Relaxed structures: BiTeCl

Sheets with different numbers of (0001) layers were taken from layered BiTeCl, stacked as in the bulk. Indices refer to the conventional cell of the ordered crystal (P63mc). Each sheet stands free in vacuum, and its atoms and in-plane lattice relaxed.

BiTeCl (P63mc), relaxed in PBE+D3(BJ) (GPAW):
{"group": "P6_3mc", "cell": {"a": 4.237, "c": 12.417}, "sites": [["Bi", "2b", "1/3", "2/3", 0.1375], ["Cl", "2a", 0, 0, 0.0013], ["Te", "2b", "1/3", "2/3", 0.7793]]}

A sheet of BiTeCl (P63mc), 3 layers, relaxed in r2SCAN+rVV10 (VASP):
9
Lattice="4.2687 0 0 -2.1343 3.6968 0 0 0 28.9108" pbc="T T F"
Te 2.134 1.232 6.417
Bi 0 2.465 8.175
Cl 0 0 9.773
Te 0 2.465 12.766
Bi 2.134 1.232 14.522
Cl 0 0 16.12
Te 2.134 1.232 19.105
Bi 0 2.465 20.862
Cl 0 0 22.47
